Monoclinic SnGeSe3S from first principles

SnGeSe3S was built from SnGeSe4 (P2/m; itself made from SnSe2 by substitution) by replacing 25% of the Se by S in an ordered pattern.

GPAW relaxed the cell in PBE+D3(BJ), with GPAW's PBE PAW data sets, plane waves to 550 eV, Gaussian smearing of 0.1 eV, D3(BJ) dispersion. That geometry also served for r2SCAN+D3(BJ) (VASP). A copy was also relaxed with optB88-vdW (VASP).

Computing times, on virtual CPUs of a shared server
Method | k-points | One run
PBE+D3(BJ) (GPAW) | 6×10×6 | 3.1 min on 2 CPUs
optB88-vdW (VASP) | 6×10×6 | not given
r2SCAN+D3(BJ) (VASP) | 6×10×6 | not given
One run is the wall time to compute the 6-atom cell from scratch, at fixed geometry with those k-points, plus any analysis of its bands, orbitals and charges, which differs between methods.

The formation energy's elemental references include the S8 molecule.

Method | Band gap (eV) | Formation energy (eV/atom) | Volume per atom (Å³)
PBE+D3(BJ) | 0.00 | −0.289 | 22.99
r2SCAN+D3(BJ) | 0.25 | n/a | n/a
optB88-vdW | 0.00 | −0.265 | 24.26

It has no band gap in PBE+D3(BJ).

Its PBE+D3(BJ) energy of mixing from SnGeSe4 and SnGeS4 in the P2/m structure is +11 meV/atom.

The crystal is monoclinic (Pm). Its primitive cell in extended XYZ format, in Å:
6
Lattice="5.8825 0 0.0392 0 3.6757 0 0.0438 0 6.3789" pbc="T T T"
Ge 5.879 1.838 3.212
S 4.491 0 2.238
Se 1.578 1.838 1.155
Se 4.302 1.838 5.276
Se 1.527 0 4.166
Sn 5.863 0 0.057

Sn has 1 S at 2.58 and 5 Se at 2.69 to 2.70 Å; Ge has 2 S at 2.50 and 4 Se at 2.56 to 2.60 Å.